Relaxed structures: Ge2SiC

The amount of Ga in Ge2SiC was varied, by putting it in place of one Ge atom (next to 3 C and 1 Ge) in cells of 32, 16 and 8 atoms. In each cell the atoms and the lattice relaxed.

Ge2SiC (Cm), relaxed in PBEsol (VASP):
{"group": "Cm", "cell": {"a": 12.195, "b": 3.485, "c": 6.107, "beta": 99.75}, "sites": [["C", "2a", 0.2485, 0.5, 0.233], ["C", "2a", 0.2543, 0, 0.7673], ["Ge", "2a", 0.0009, 0.5, 0.5125], ["Ge", "2a", 0.009, 0, 0.9929], ["Ge", "2a", 0.2043, 0.5, 0.573], ["Ge", "2a", 0.4146, 0.5, 0.2957], ["Si", "2a", 0.2067, 0, 0.0642], ["Si", "2a", 0.4117, 0, 0.8114]]}

Ge2SiC (Cm), relaxed in r2SCAN+rVV10 (VASP):
{"group": "Cm", "cell": {"a": 12.109, "b": 3.523, "c": 6.177, "beta": 99.83}, "sites": [["C", "2a", 0.2487, 0.5, 0.2324], ["C", "2a", 0.2552, 0, 0.7683], ["Ge", "2a", 0.0068, 0, 0.9932], ["Ge", "2a", 0.2037, 0.5, 0.5742], ["Ge", "2a", 0.417, 0.5, 0.2978], ["Ge", "2a", 0.4994, 0, 0.5103], ["Si", "2a", 0.2056, 0, 0.0636], ["Si", "2a", 0.4137, 0, 0.8102]]}

Ge2SiC (Cm), relaxed in revPBE+D3(BJ) (CP2K):
{"group": "Cm", "cell": {"a": 12.124, "b": 3.416, "c": 6.325, "beta": 100.43}, "sites": [["C", "2a", 0.2465, 0.5, 0.2224], ["C", "2a", 0.2496, 0, 0.7923], ["Ge", "2a", 0.002, 0.5, 0.4788], ["Ge", "2a", 0.0841, 0, 0.7101], ["Ge", "2a", 0.2959, 0, 0.413], ["Ge", "2a", 0.4902, 0.5, 0.0018], ["Si", "2a", 0.0899, 0.5, 0.1888], ["Si", "2a", 0.292, 0.5, 0.9428]]}

Ga substituting for Ge (next to 3 C and 1 Ge) in Ge2SiC (Cm), 6.25% Ga, relaxed in PBEsol (VASP):
32
Lattice="-6.1076 -5.218 -0.0514 -5.052 1.7417 -6.021 1.062 -6.9625 -5.9718" pbc="T T T"
C -7.317 -8.695 -10.608
Ge -5.344 -5.218 -10.236
Ge -4.517 -6.968 -8.948
Ge -4.535 -3.466 -8.938
Ge -8.226 -8.696 -8.618
Ge -8.216 -5.207 -8.592
Ge -2.107 -6.976 -8.542
C -7.803 -6.959 -7.463
C -1.701 -5.219 -7.413
C -7.797 -3.523 -7.418
Si -5.929 -10.436 -7.201
Si -5.927 -6.958 -7.16
Si -5.937 -3.498 -7.144
Ge -4.921 -8.709 -6.082
Ge -11.036 -3.458 -6.128
Ge -4.949 -1.74 -6.068
Ge -4.93 -5.227 -6.048
Si -8.705 -3.494 -5.661
Si -2.584 -8.681 -5.616
Si -2.59 -5.2 -5.61
Si -2.603 -1.767 -5.613
C -2.261 -6.948 -4.57
C -8.391 -5.237 -4.624
C -2.255 -3.481 -4.632
Ge -6.43 -5.197 -4.245
Ge -0.306 -3.475 -4.236
Ge -6.422 -1.765 -4.246
Ge -5.581 -6.959 -2.975
Ge -5.52 -3.482 -2.964
Ga -3.105 -3.481 -2.579
C -2.74 -1.697 -1.4
Si -0.879 -1.725 -1.13

Ga substituting for Ge (next to 3 C and 1 Ge) in Ge2SiC (Cm), 6.25% Ga, relaxed in revPBE+D3(BJ) (CP2K):
32
Lattice="-6.0725 -5.2017 -0.0499 -5.0213 1.736 -6.0243 1.0563 -6.9395 -5.9756" pbc="T T T"
C -7.276 -8.667 -10.631
Ge -5.299 -5.2 -10.246
Ge -4.504 -6.945 -8.95
Ge -4.519 -3.453 -8.94
Ge -8.187 -8.668 -8.613
Ge -8.177 -5.191 -8.588
Ge -2.105 -6.954 -8.54
C -7.753 -6.937 -7.449
C -1.687 -5.203 -7.402
C -7.745 -3.511 -7.406
Si -5.894 -10.402 -7.205
Si -5.891 -6.935 -7.16
Si -5.897 -3.488 -7.143
Ge -4.892 -8.682 -6.087
Ge -4.899 -5.211 -6.051
Ge -10.971 -3.446 -6.133
Ge -4.918 -1.733 -6.071
Si -8.655 -3.483 -5.668
Si -2.568 -8.654 -5.624
Si -2.574 -5.183 -5.618
Si -2.587 -1.761 -5.62
C -2.246 -3.47 -4.651
C -2.25 -6.926 -4.592
C -8.346 -5.219 -4.644
Ge -6.372 -1.763 -4.251
Ge -6.381 -5.174 -4.249
Ge -0.291 -3.462 -4.244
Ge -5.561 -6.935 -2.974
Ge -5.489 -3.47 -2.957
Ga -3.077 -3.475 -2.575
C -2.719 -1.694 -1.386
Si -0.872 -1.72 -1.128

Ga substituting for Ge (next to 3 C and 1 Ge) in Ge2SiC (Cm), 12.5% Ga, relaxed in PBEsol (VASP):
16
Lattice="-6.1379 1.7269 -0.0655 0.0013 6.9124 -0.0012 1.0487 -3.455 -5.957" pbc="T T T"
Si -2.621 -1.699 -5.616
Si -2.606 1.701 -5.611
C -2.297 0.001 -4.607
C -2.293 3.455 -4.579
Ge -0.35 -0.031 -4.227
Ge -0.336 3.482 -4.199
Ge -5.614 3.441 -2.981
Ge -5.555 6.923 -2.954
Ga -3.127 0.001 -2.587
Ge -3.185 3.456 -2.557
C -2.765 1.756 -1.416
C -2.772 5.157 -1.417
Si -0.914 5.168 -1.167
Si -0.905 1.747 -1.134
Ge -6.033 1.718 -0.12
Ge -5.992 5.197 -0.105

Ga substituting for Ge (next to 3 C and 1 Ge) in Ge2SiC (Cm), 12.5% Ga, relaxed in revPBE+D3(BJ) (CP2K):
16
Lattice="-6.1044 1.722 -0.064 0.0009 6.891 -0.0022 1.0448 -3.4435 -5.9531" pbc="T T T"
Si -2.603 -1.694 -5.616
Si -2.591 1.696 -5.608
C -2.294 0.001 -4.616
C -2.279 3.445 -4.595
Ge -0.341 -0.029 -4.23
Ge -0.318 3.481 -4.199
Ge -5.59 3.434 -2.981
Ge -5.533 6.91 -2.944
Ga -3.118 -0.006 -2.58
Ge -3.174 3.441 -2.547
C -2.742 1.746 -1.401
C -2.755 5.14 -1.4
Si -0.911 5.154 -1.161
Si -0.895 1.741 -1.132
Ge -5.995 1.713 -0.121
Ge -5.959 5.182 -0.108

Ga substituting for Ge (next to 3 C and 1 Ge) in Ge2SiC (Cm), 25% Ga, relaxed in PBEsol (VASP) (doubtful):
8
Lattice="0 3.4021 0 -1.0262 0 5.8963 6.226 -1.7011 0.1035" pbc="T T T"
Si 2.536 0 0.417
C 2.827 1.701 1.423
Ge 4.765 1.701 1.812
Ge -0.447 1.701 3.039
Ga 2.026 1.701 3.437
C 2.381 0 4.598
Si 4.213 0 4.848
Ge -0.871 0 5.847

Ga substituting for Ge (next to 3 C and 1 Ge) in Ge2SiC (Cm), 25% Ga, relaxed in r2SCAN+rVV10 (VASP):
8
Lattice="0 3.4186 0 -1.0294 0 5.9269 6.2114 -1.7093 0.0982" pbc="T T T"
Si 2.526 0 0.41
C 2.821 1.709 1.421
Ge 4.762 1.709 1.825
Ge -0.453 1.709 3.05
Ga 2.007 1.709 3.454
C 2.38 0 4.625
Si 4.206 0 4.866
Ge -0.884 0 5.882
